Relaxed structures: InGaSb2

The Ga and In atoms of InGaSb2 were arranged in different patterns on the sites that they share. All patterns used one cell of 16 atoms with 8 of these sites, and the atoms and the lattice relaxed.

InGaSb2 (Cm), relaxed in PBEsol (VASP):
{"group": "Cm", "cell": {"a": 7.716, "b": 4.453, "c": 7.358, "beta": 90.01}, "sites": [["Ga", "2a", 0.166, 0.5, 0.9993], ["In", "2a", 0.0007, 0, 0.5031], ["Sb", "2a", 0.1674, 0.5, 0.3607], ["Sb", "2a", 0.4992, 0.5, 0.8869]]}

InGaSb2 (P1), Cm order with 58% unlike pairs, relaxed in PBEsol (VASP):
16
Lattice="-4.4734 -0.0152 -7.35 4.4452 -0.001 -7.3328 4.4471 -7.7055 0" pbc="T T T"
Sb 2.287 -6.378 -11.778
Sb 0.064 -2.525 -11.778
Ga 4.445 -7.7 -10.916
Ga 2.221 -3.848 -10.916
Sb 2.157 -3.897 -8.226
Sb -0.067 -0.044 -8.226
Ga 2.191 -6.446 -7.353
Ga -0.033 -2.593 -7.353
In 6.671 -6.429 -7.23
In 4.447 -2.576 -7.23
Sb 2.112 -6.478 -4.668
Sb -0.112 -2.625 -4.668
In 2.2 -3.859 -3.68
In -0.023 -0.006 -3.68
Sb 4.51 -7.677 -0.883
Sb 2.287 -3.825 -0.883

InGaSb2 (Cm), Cm order with 54% unlike pairs, relaxed in PBEsol (VASP):
{"group": "Cm", "cell": {"a": 14.675, "b": 8.902, "c": 10.652, "beta": 133.48}, "sites": [["Ga", "2a", 0.1731, 0.5, 0.3325], ["Ga", "2a", 0.2476, 0.5, 0.9964], ["Ga", "4b", 0.4208, 0.2519, 0.8365], ["In", "2a", 0.1632, 0, 0.3303], ["In", "2a", 0.2553, 0, 0.9959], ["In", "4b", 0.0052, 0.2516, 0.5025], ["Sb", "2a", 0.35, 0.5, 0.3215], ["Sb", "2a", 0.3523, 0, 0.3282], ["Sb", "2a", 0.427, 0.5, 0.9872], ["Sb", "2a", 0.449, 0, 0.0006], ["Sb", "4b", 0.1043, 0.2567, 0.8398], ["Sb", "4b", 0.1999, 0.2607, 0.5083]]}
